Magnetic moments of CsKCr4O9 (C2/m)

The starting structure is that of K2Ti4O9 (C2/m), with Ti replaced by Cr, and the K on one of its sites replaced by Cs.

Method
VASP relaxed the atoms and the lattice in PBE+U, with PBE PAW potentials (O, K_sv, Cr_pv, Cs_sv), a 520 eV cutoff, Gaussian smearing of 0.05 eV, U = 3.7 eV on Cr d and 6×6×2 k-points along the computed cell's own vectors. r2SCAN was run once at that geometry, with no U, from the same starting spins. Its potential for Cr has the 3p shell in the core. The spins are collinear and spin–orbit coupling is left out, so no moment has an orbital part. An atom's moment is the part within a sphere round it, so the atoms' moments needn't add up to the cell's. In a test, such moments on V to Ni lay typically 0.2 to 0.4 μB from measured ordered moments. In a test, a search of spin orders like the one below ended with antiparallel spins for three in four known antiferromagnets, and with parallel ones for seven in eight ferromagnets.

Computing times, on virtual CPUs of a shared Intel Xeon server
Method | k-points | Work | Runs | Total CPU time
PBE+U (VASP) | 6×6×2 | 1 cell of 30 atoms, relaxed | 19 | 52 h
r2SCAN (VASP) | 6×6×2 | 1 cell of 30 atoms, fixed geometry | 1 | 4.8 h
A total includes any relaxation, mostly from another method's geometry, and further runs for band edges, spin states, other properties or references, whose cells and meshes can differ.

The PBE+U formation energy is against the pure elements, each relaxed by the same method but with no U on Cr. It includes the fitted corrections of Wang et al. (2021) that the Materials Project uses: −0.687 eV for each O and −1.999 eV for each Cr. In a test on known compounds, such values lay typically 0.05 eV per atom from measured enthalpies, and over 0.18 in one case of ten. It doesn't show whether the crystal is stable against other compounds.

Structure
The crystal is monoclinic (C2/m). Its 30-atom cell in fractional coordinates:
a, b, c = 3.865, 9.896, 11.788 Å; α, β, γ = 104.92°, 90°, 101.26°
O 0.7725 0.5449 0.694
O 0.2275 0.4551 0.306
O 0.3037 0.6075 0.8518
O 0.6963 0.3925 0.1482
O 0.3495 0.699 0.6409
O 0.6505 0.301 0.3591
O 0.7347 0.4695 0.9232
O 0.2653 0.5305 0.0768
O 0.9026 0.8053 0.8104
O 0.0974 0.1947 0.1896
O 0.949 0.8981 0.6182
O 0.051 0.1019 0.3818
O 0.1295 0.259 0.9647
O 0.8705 0.741 0.0353
O 0.1661 0.3322 0.7456
O 0.8339 0.6678 0.2544
O 0.1882 0.3763 0.5189
O 0.8118 0.6237 0.4811
K 0.603 0.2061 0.5816
K 0.397 0.7939 0.4184
Cr 0.2531 0.5062 0.6778
Cr 0.7469 0.4938 0.3222
Cr 0.8287 0.6573 0.868
Cr 0.1713 0.3427 0.132
Cr 0.8637 0.7273 0.6255
Cr 0.1363 0.2727 0.3745
Cr 0.2082 0.4164 0.9011
Cr 0.7918 0.5836 0.0989
Cs 0.5221 0.0442 0.8339
Cs 0.4779 0.9558 0.1661

Spin moments in μB, in the same order of atoms:
PBE+U: −0.04 −0.04 −0.08 −0.08 −0.07 −0.07 −0.06 −0.06 −0.24 −0.24 −0.12 −0.12 −0.02 −0.02 −0.15 −0.15 −0.10 −0.10 0.00 0.00 2.87 2.87 2.28 2.28 1.45 1.45 2.24 2.24 0.00 0.00
r2SCAN: −0.02 −0.02 −0.06 −0.06 −0.05 −0.05 −0.07 −0.07 −0.22 −0.22 −0.08 −0.08 −0.06 −0.06 −0.14 −0.14 −0.11 −0.11 0.00 0.00 2.71 2.71 2.23 2.23 1.43 1.43 2.31 2.31 0.00 0.00

Results
Property | Method and value
Net spin moment of the 30-atom cell | PBE+U gives 16.00 μB, r2SCAN gives 16.00 μB
Formation energy | PBE+U gives −1.995 eV/atom
Volume | PBE+U gives 14.22 Å³ per atom

In PBE+U the state given has parallel spins, and a gap at the computed k-points. Its spins started with sizes of 4 μB on Cr. The crystal was first relaxed from a start with parallel spins, and two other patterns of signs were then tried at that geometry. The first state is the one given. The nearest other had antiparallel spins that cancel, and lay 27 meV per atom of Cr above it. An order that wasn't tried may lie lower. The relaxation kept the symmetry of the atoms and their starting spins. Any distortions of under 0.02 Å were then averaged out.